Relaxed structures: Ag2Te3

Films of Ag2Te3 with (010) faces were cut to different thicknesses. Each has the bulk's composition, and bare surfaces. The in-plane lattice was held at the bulk's, and all atoms relaxed.

Ag2Te3 (Immm), relaxed in r2SCAN+D3(BJ):
{"group": "Immm", "cell": {"a": 3.239, "b": 8.705, "c": 9.994}, "sites": [["Ag", "4g", 0, 0.2716, 0], ["Te", "2b", 0, 0.5, 0.5], ["Te", "4j", 0, 0.5, 0.1916]]}

The (010) surface of Ag2Te3 (Immm), 4.3 Å film, relaxed in r2SCAN:
5
Lattice="10.0495 0 0 0 3.2649 0 0 0 17.0051" pbc="T T F"
Ag 0 0 6.846
Te 2.125 0 8.503
Te 5.025 0 8.503
Te 7.924 0 8.503
Ag 0 0 10.159

The (010) surface of Ag2Te3 (Immm), 4.3 Å film, relaxed in PBEsol:
5
Lattice="9.9103 0 0 0 3.2142 0 0 0 17.0051" pbc="T T F"
Ag 0 0 6.827
Te 2.077 0 8.503
Te 4.955 0 8.503
Te 7.834 0 8.503
Ag 0 0 10.178

The (010) surface of Ag2Te3 (Immm), 4.3 Å film, relaxed in r2SCAN+D3(BJ):
5
Lattice="9.9922 0 0 0 3.2391 0 0 0 17.0051" pbc="T T F"
Ag 0 0 6.822
Te 2.105 0 8.503
Te 4.996 0 8.503
Te 7.887 0 8.503
Ag 0 0 10.183

The (010) surface of Ag2Te3 (Immm), 8.7 Å film, relaxed in r2SCAN:
10
Lattice="10.0495 0 0 0 3.2649 0 0 0 21.3408" pbc="T T F"
Ag 0 0 6.829
Te 5.025 0 8.464
Te 2.024 0 8.575
Te 8.026 0 8.575
Ag 0 0 10.518
Ag 5.025 1.632 10.823
Te 3.001 1.632 12.766
Te 7.048 1.632 12.766
Te 0 1.632 12.876
Ag 5.025 1.632 14.512

The (010) surface of Ag2Te3 (Immm), 8.7 Å film, relaxed in PBEsol:
10
Lattice="9.9103 0 0 0 3.2142 0 0 0 21.3408" pbc="T T F"
Ag 0 0 6.851
Te 4.955 0 8.495
Te 1.977 0 8.61
Te 7.933 0 8.61
Ag 0 0 10.53
Ag 4.955 1.607 10.811
Te 2.978 1.607 12.731
Te 6.933 1.607 12.731
Te 0 1.607 12.846
Ag 4.955 1.607 14.49

The (010) surface of Ag2Te3 (Immm), 8.7 Å film, relaxed in r2SCAN+D3(BJ):
10
Lattice="9.9922 0 0 0 3.2391 0 0 0 21.3408" pbc="T T F"
Ag 0 0 6.846
Te 4.996 0 8.45
Te 2.012 0 8.599
Te 7.98 0 8.599
Ag 0 0 10.536
Ag 4.996 1.62 10.805
Te 2.984 1.62 12.742
Te 7.008 1.62 12.742
Te 0 1.62 12.891
Ag 4.996 1.62 14.495

The (010) surface of Ag2Te3 (Immm), 13.0 Å film, relaxed in r2SCAN:
15
Lattice="10.0495 0 0 0 3.2649 0 0 0 25.6764" pbc="T T F"
Ag 0 0 6.793
Te 5.025 0 8.428
Te 2.031 0 8.534
Te 8.019 0 8.534
Ag 0 0 10.444
Ag 5.025 1.632 10.779
Te 0 1.632 12.838
Te 3.145 1.632 12.838
Te 6.905 1.632 12.838
Ag 5.025 1.632 14.897
Ag 0 0 15.232
Te 2.031 0 17.142
Te 8.019 0 17.142
Te 5.025 0 17.248
Ag 0 0 18.884

The (010) surface of Ag2Te3 (Immm), 13.0 Å film, relaxed in PBEsol:
15
Lattice="9.9103 0 0 0 3.2142 0 0 0 25.6764" pbc="T T F"
Ag 0 0 6.843
Te 4.955 0 8.485
Te 1.984 0 8.598
Te 7.926 0 8.598
Ag 0 0 10.492
Ag 4.955 1.607 10.79
Te 0 1.607 12.838
Te 3.125 1.607 12.838
Te 6.785 1.607 12.838
Ag 4.955 1.607 14.887
Ag 0 0 15.184
Te 1.984 0 17.078
Te 7.926 0 17.078
Te 4.955 0 17.191
Ag 0 0 18.834

The (010) surface of Ag2Te3 (Immm), 13.0 Å film, relaxed in r2SCAN+D3(BJ):
15
Lattice="9.9922 0 0 0 3.2391 0 0 0 25.6764" pbc="T T F"
Ag 0 0 6.821
Te 4.996 0 8.443
Te 2.02 0 8.569
Te 7.972 0 8.569
Ag 0 0 10.468
Ag 4.996 1.62 10.794
Te 0 1.62 12.838
Te 3.117 1.62 12.838
Te 6.875 1.62 12.838
Ag 4.996 1.62 14.882
Ag 0 0 15.209
Te 2.02 0 17.107
Te 7.972 0 17.107
Te 4.996 0 17.233
Ag 0 0 18.855
